Relaxed structures: ScInSSe

In ScInSSe, every Sc atom was replaced by Ga or Y. Each began in the structure of ScInSSe, and the atoms and the lattice relaxed within its symmetry.

ScInSSe (R3m), relaxed in r2SCAN (VASP):
{"group": "R3m", "cell": {"a": 3.829, "c": 23.122}, "sites": [["In", "3a", 0, 0, 0.8312], ["S", "3a", 0, 0, 0.6101], ["Sc", "3a", 0, 0, 0.0002], ["Se", "3a", 0, 0, 0.4047]]}

ScInSSe (R3m), relaxed in optB88-vdW (SIESTA):
{"group": "R3m", "cell": {"a": 3.845, "c": 23.155}, "sites": [["In", "3a", 0, 0, 0.8354], ["S", "3a", 0, 0, 0.6081], ["Sc", "3a", 0, 0, 0.0001], ["Se", "3a", 0, 0, 0.4026]]}

GaInSSe (R3m), relaxed in PBEsol (our DFT code):
{"group": "R3m", "cell": {"a": 3.676, "c": 21.799}, "sites": [["Ga", "3a", 0, 0, 0.0011], ["In", "3a", 0, 0, 0.8385], ["S", "3a", 0, 0, 0.6053], ["Se", "3a", 0, 0, 0.4013]]}

GaInSSe (R3m), relaxed in optB88-vdW (SIESTA):
{"group": "R3m", "cell": {"a": 3.798, "c": 22.731}, "sites": [["Ga", "3a", 0, 0, 0.0016], ["In", "3a", 0, 0, 0.8435], ["S", "3a", 0, 0, 0.6042], ["Se", "3a", 0, 0, 0.3969]]}

YInSSe (R3m), relaxed in r2SCAN (VASP):
{"group": "R3m", "cell": {"a": 4.06, "c": 23.369}, "sites": [["In", "3a", 0, 0, 0.8287], ["S", "3a", 0, 0, 0.6092], ["Se", "3a", 0, 0, 0.4085], ["Y", "3a", 0, 0, 0.9998]]}

YInSSe (R3m), relaxed in optB88-vdW (SIESTA):
{"group": "R3m", "cell": {"a": 4.066, "c": 23.311}, "sites": [["In", "3a", 0, 0, 0.8332], ["S", "3a", 0, 0, 0.6065], ["Se", "3a", 0, 0, 0.4066], ["Y", "3a", 0, 0, 0.9999]]}

GaInSSe (R3m), held on the lattice of ScInSSe, relaxed in PBEsol (our DFT code):
{"group": "R3m", "cell": {"a": 3.751, "c": 22.601}, "sites": [["Ga", "3a", 0, 0, 0.9997], ["In", "3a", 0, 0, 0.1692], ["S", "3a", 0, 0, 0.3874], ["Se", "3a", 0, 0, 0.5975]]}

GaInSSe (R3m), held on the lattice of ScInSSe, relaxed in r2SCAN (VASP):
{"group": "R3m", "cell": {"a": 3.829, "c": 23.126}, "sites": [["Ga", "3a", 0, 0, 0.9997], ["In", "3a", 0, 0, 0.176], ["S", "3a", 0, 0, 0.3819], ["Se", "3a", 0, 0, 0.5962]]}

GaInSSe (R3m), held on the lattice of ScInSSe, relaxed in optB88-vdW (SIESTA):
{"group": "R3m", "cell": {"a": 3.845, "c": 23.151}, "sites": [["Ga", "3a", 0, 0, 0.0019], ["In", "3a", 0, 0, 0.8472], ["S", "3a", 0, 0, 0.6032], ["Se", "3a", 0, 0, 0.3939]]}
